Relaxed structures: Al3BP4

Films of Al3BP4 with (010) faces were cut to different thicknesses. Each has the bulk's composition, and bare surfaces. Indices refer to the conventional cell of the ordered crystal (Cm). The in-plane lattice was held at the bulk's, and all atoms relaxed.

The (010) surface of Al3BP4 (Cm), 3.7 Å film, relaxed in PBE (GPAW):
16
Lattice="12.3189 -0.0002 0 -0.0714 6.4858 0 0 0 14.8516" pbc="T T F"
P 6.983 5.464 5.73
P 3.719 0.828 6.516
P 10.114 1.2 6.651
Al 6.037 0.739 6.825
P 1.025 5.507 6.756
Al 8.954 5.661 6.924
B 2.888 5.703 7.224
Al 6.031 4.084 7.304
Al 12.226 0.841 7.548
B 9.083 2.46 7.628
Al 2.831 2.418 7.927
Al 12.161 3.981 8.027
P 7.22 2.264 8.096
P 3.919 4.443 8.2
P 9.843 4.071 8.335
P 0.859 2.221 9.122

The (010) surface of Al3BP4 (Cm), 5.6 Å film, relaxed in PBE (GPAW):
24
Lattice="12.3189 -0.0002 0 -0.0714 6.4858 0 0 0 16.7032" pbc="T T F"
P 6.829 5.108 6.152
P 3.764 0.974 6.345
P 1.066 5.455 6.367
P 9.875 1.296 6.545
Al 6.045 0.67 6.787
Al 12.158 0.854 6.784
Al 8.963 5.62 6.822
B 2.849 5.844 6.987
P 7.192 2.107 8.352
B 9.303 2.093 8.352
Al 3.16 2.156 8.352
P 0.819 2.269 8.352
P 9.974 4.075 8.352
Al 6.195 4.371 8.352
Al 0.082 4.488 8.352
P 3.701 4.626 8.352
B 2.849 5.844 9.716
Al 6.045 0.67 9.916
Al 12.158 0.854 9.919
Al 8.963 5.62 9.882
P 9.875 1.296 10.158
P 1.066 5.455 10.336
P 3.764 0.974 10.359
P 6.829 5.108 10.552

The (010) surface of Al3BP4 (Cm), 7.4 Å film, relaxed in PBE (GPAW):
32
Lattice="12.3189 -0.0002 0 -0.0714 6.4858 0 0 0 18.5548" pbc="T T F"
P 6.812 5.205 5.957
P 3.75 0.92 6.423
P 1.059 5.439 6.429
P 9.897 1.26 6.722
Al 6.049 0.685 6.821
Al 8.866 5.633 6.902
Al 12.148 0.782 7.011
B 2.837 5.794 7.067
Al 6.105 4.357 8.057
Al 3.131 2.169 8.335
P 7.166 2.192 8.265
P 9.967 4.107 8.29
Al 0.05 4.388 8.301
B 9.259 2.189 8.4
P 3.677 4.567 8.373
P 0.804 2.197 8.547
P 6.927 5.44 10.008
P 9.872 1.324 10.182
B 3.064 5.432 10.155
Al 9.255 5.412 10.22
P 3.843 0.865 10.265
Al 6.245 1.145 10.254
P 0.971 5.435 10.29
Al 12.3 1.114 10.498
B 9.032 2.551 11.487
Al 5.953 4.025 11.544
Al 2.742 2.391 11.653
Al 12.172 3.927 11.734
P 3.702 4.503 11.832
P 7.254 2.196 12.126
P 9.873 4.163 12.132
P 0.688 1.962 12.598

The (010) surface of Al3BP4 (Cm), 9.3 Å film, relaxed in PBE (GPAW):
40
Lattice="12.3189 -0.0002 0 -0.0714 6.4858 0 0 0 20.4064" pbc="T T F"
P 6.766 5.141 6.071
P 3.76 0.931 6.386
P 1.091 5.439 6.38
Al 6.033 0.667 6.844
P 9.857 1.205 6.758
Al 12.136 0.769 6.873
Al 8.834 5.584 6.946
B 2.841 5.83 7.09
Al 6.092 4.341 8.204
P 0.796 2.246 8.313
Al 3.121 2.199 8.292
P 7.167 2.165 8.291
P 9.957 4.062 8.318
Al 0.038 4.427 8.257
B 9.249 2.142 8.452
P 3.665 4.605 8.452
P 3.829 0.961 10.203
Al 6.227 1.074 10.203
Al 12.28 1.153 10.203
P 9.856 1.282 10.203
P 6.898 5.335 10.203
Al 9.251 5.388 10.203
P 0.934 5.486 10.203
B 3.015 5.524 10.203
B 9.249 2.142 11.954
P 3.665 4.605 11.954
P 0.796 2.246 12.094
Al 3.121 2.199 12.114
P 7.167 2.165 12.115
P 9.957 4.062 12.089
Al 0.038 4.427 12.15
Al 6.092 4.341 12.202
B 2.841 5.83 13.316
Al 12.136 0.769 13.534
Al 8.834 5.584 13.46
Al 6.033 0.667 13.563
P 9.857 1.205 13.649
P 3.76 0.931 14.02
P 1.091 5.439 14.026
P 6.766 5.141 14.335
